Relaxed structures: PtSi

The crystal structure of PtSi was changed from Pnma to wurtzite or NiAs type. The composition was held, and the atoms and the lattice relaxed within each structure's symmetry.

PtSi (P63mc), unstable to distortion according to a learned potential, relaxed in r2SCAN (VASP):
{"group": "P6_3mc", "cell": {"a": 3.572, "c": 6.941}, "sites": [["Pt", "2b", "1/3", "2/3", 0.0157], ["Si", "2b", "1/3", "2/3", 0.3603]]}
